Relaxed structures: VNbC2

Films of VNbC2 with (11-20) faces were cut to different thicknesses. Each has the bulk's composition, and bare surfaces. The in-plane lattice was held at the bulk's, and all atoms relaxed.

The (11-20) surface of VNbC2 (P-6m2), 4.5 Å film, relaxed in PBEsol (VASP):
12
Lattice="5.243 0 0 0 4.9716 0 0 0 16.0275" pbc="T T F"
C 2.493 0.747 6.348
C 2.493 4.225 6.348
Nb 1.209 2.486 6.569
V 4.312 0 6.817
V 1.593 0 8.014
C 0.057 1.261 8.014
Nb 3.494 2.486 8.014
C 0.057 3.71 8.014
V 4.312 0 9.21
Nb 1.209 2.486 9.459
C 2.493 0.747 9.679
C 2.493 4.225 9.679

The (11-20) surface of VNbC2 (P-6m2), 6.1 Å film, relaxed in PBEsol (VASP):
16
Lattice="5.243 0 0 0 4.9716 0 0 0 17.5412" pbc="T T F"
C 2.517 0.749 6.459
C 2.517 4.223 6.459
Nb 1.129 2.486 6.605
V 4.394 0 6.658
Nb 3.48 2.486 7.937
C 0.014 1.206 7.967
C 0.014 3.765 7.967
V 1.664 0 8.172
V 4.286 0 9.369
C 2.635 1.206 9.574
Nb 0.858 2.486 9.604
C 2.635 3.765 9.574
V 1.772 0 10.884
Nb 3.751 2.486 10.936
C 5.139 0.749 11.082
C 5.139 4.223 11.082

The (11-20) surface of VNbC2 (P-6m2), 7.6 Å film, relaxed in PBEsol (VASP):
20
Lattice="5.243 0 0 0 4.9716 0 0 0 19.055" pbc="T T F"
C 2.539 0.748 6.475
C 2.539 4.223 6.475
Nb 1.092 2.486 6.597
V 4.403 0 6.672
Nb 3.458 2.486 7.881
C 5.238 1.193 7.991
C 5.238 3.779 7.991
V 1.663 0 8.165
V 4.369 0 9.527
C 2.656 1.197 9.527
Nb 0.896 2.486 9.527
C 2.656 3.774 9.527
V 1.663 0 10.89
C 5.238 1.193 11.064
C 5.238 3.779 11.064
Nb 3.458 2.486 11.174
V 4.403 0 12.383
Nb 1.092 2.486 12.458
C 2.539 0.748 12.58
C 2.539 4.223 12.58

The (11-20) surface of VNbC2 (P-6m2), 9.1 Å film, relaxed in PBEsol (VASP):
24
Lattice="5.243 0 0 0 4.9716 0 0 0 20.5687" pbc="T T F"
C 2.535 0.747 6.485
C 2.535 4.225 6.485
Nb 1.111 2.486 6.611
V 4.402 0 6.669
Nb 3.457 2.486 7.894
C 5.235 1.187 7.984
C 5.235 3.784 7.984
V 1.659 0 8.185
V 4.369 0 9.51
C 2.634 1.17 9.55
Nb 0.894 2.486 9.503
C 2.634 3.802 9.55
C 0.012 1.17 11.019
C 0.012 3.802 11.019
V 1.747 0 11.059
Nb 3.516 2.486 11.066
V 4.281 0 12.384
C 2.614 1.187 12.584
C 2.614 3.784 12.584
Nb 0.836 2.486 12.674
V 1.781 0 13.9
Nb 3.733 2.486 13.958
C 5.157 0.747 14.083
C 5.157 4.225 14.083
